Relaxed structures: YUBi2

In YUBi2, every U atom was replaced by La, Ce or Lu. Each began in the structure of YUBi2, and the atoms and the lattice relaxed within its symmetry.

YUBi2 (P4/mmm), spin-polarized, relaxed in HSEsol:
{"group": "P4/mmm", "cell": {"a": 4.436, "c": 6.293}, "sites": [["Bi", "1b", 0, 0, 0.5], ["Bi", "1c", 0.5, 0.5, 0], ["U", "1d", 0.5, 0.5, 0.5], ["Y", "1a", 0, 0, 0]]}

LaYBi2 (P4/mmm), relaxed in LDA:
{"group": "P4/mmm", "cell": {"a": 4.494, "c": 6.342}, "sites": [["Bi", "1b", 0, 0, 0.5], ["Bi", "1c", 0.5, 0.5, 0], ["La", "1d", 0.5, 0.5, 0.5], ["Y", "1a", 0, 0, 0]]}

LaYBi2 (P4/mmm), relaxed in r2SCAN:
{"group": "P4/mmm", "cell": {"a": 4.601, "c": 6.498}, "sites": [["Bi", "1b", 0, 0, 0.5], ["Bi", "1c", 0.5, 0.5, 0], ["La", "1d", 0.5, 0.5, 0.5], ["Y", "1a", 0, 0, 0]]}

LaYBi2 (P4/mmm), relaxed in HSEsol:
{"group": "P4/mmm", "cell": {"a": 4.538, "c": 6.414}, "sites": [["Bi", "1b", 0, 0, 0.5], ["Bi", "1c", 0.5, 0.5, 0], ["La", "1d", 0.5, 0.5, 0.5], ["Y", "1a", 0, 0, 0]]}

LaYBi2 (P4/mmm), relaxed in HSE06:
{"group": "P4/mmm", "cell": {"a": 4.582, "c": 6.476}, "sites": [["Bi", "1b", 0, 0, 0.5], ["Bi", "1c", 0.5, 0.5, 0], ["La", "1d", 0.5, 0.5, 0.5], ["Y", "1a", 0, 0, 0]]}

YLuBi2 (P4/mmm), relaxed in LDA:
{"group": "P4/mmm", "cell": {"a": 4.329, "c": 6.12}, "sites": [["Bi", "1b", 0, 0, 0.5], ["Bi", "1c", 0.5, 0.5, 0], ["Lu", "1d", 0.5, 0.5, 0.5], ["Y", "1a", 0, 0, 0]]}

YLuBi2 (P4/mmm), relaxed in r2SCAN:
{"group": "P4/mmm", "cell": {"a": 4.429, "c": 6.264}, "sites": [["Bi", "1b", 0, 0, 0.5], ["Bi", "1c", 0.5, 0.5, 0], ["Lu", "1d", 0.5, 0.5, 0.5], ["Y", "1a", 0, 0, 0]]}

YLuBi2 (P4/mmm), relaxed in HSEsol:
{"group": "P4/mmm", "cell": {"a": 4.382, "c": 6.2}, "sites": [["Bi", "1b", 0, 0, 0.5], ["Bi", "1c", 0.5, 0.5, 0], ["Lu", "1d", 0.5, 0.5, 0.5], ["Y", "1a", 0, 0, 0]]}

YLuBi2 (P4/mmm), relaxed in HSE06:
{"group": "P4/mmm", "cell": {"a": 4.427, "c": 6.263}, "sites": [["Bi", "1b", 0, 0, 0.5], ["Bi", "1c", 0.5, 0.5, 0], ["Lu", "1d", 0.5, 0.5, 0.5], ["Y", "1a", 0, 0, 0]]}

YLuBi2 (P4/mmm), held on the lattice of YUBi2, relaxed in PBEsol:
{"group": "P4/mmm", "cell": {"a": 4.415, "c": 6.225}, "sites": [["Bi", "1b", 0, 0, 0.5], ["Bi", "1c", 0.5, 0.5, 0], ["Lu", "1d", 0.5, 0.5, 0.5], ["Y", "1a", 0, 0, 0]]}

YLuBi2 (P4/mmm), held on the lattice of YUBi2, relaxed in LDA:
{"group": "P4/mmm", "cell": {"a": 4.371, "c": 6.167}, "sites": [["Bi", "1b", 0, 0, 0.5], ["Bi", "1c", 0.5, 0.5, 0], ["Lu", "1d", 0.5, 0.5, 0.5], ["Y", "1a", 0, 0, 0]]}

YLuBi2 (P4/mmm), held on the lattice of YUBi2, relaxed in r2SCAN:
{"group": "P4/mmm", "cell": {"a": 4.54, "c": 6.408}, "sites": [["Bi", "1b", 0, 0, 0.5], ["Bi", "1c", 0.5, 0.5, 0], ["Lu", "1d", 0.5, 0.5, 0.5], ["Y", "1a", 0, 0, 0]]}

YLuBi2 (P4/mmm), held on the lattice of YUBi2, relaxed in HSEsol:
{"group": "P4/mmm", "cell": {"a": 4.437, "c": 6.291}, "sites": [["Bi", "1b", 0, 0, 0.5], ["Bi", "1c", 0.5, 0.5, 0], ["Lu", "1d", 0.5, 0.5, 0.5], ["Y", "1a", 0, 0, 0]]}

YLuBi2 (P4/mmm), held on the lattice of YUBi2, relaxed in HSE06:
{"group": "P4/mmm", "cell": {"a": 4.539, "c": 6.414}, "sites": [["Bi", "1b", 0, 0, 0.5], ["Bi", "1c", 0.5, 0.5, 0], ["Lu", "1d", 0.5, 0.5, 0.5], ["Y", "1a", 0, 0, 0]]}
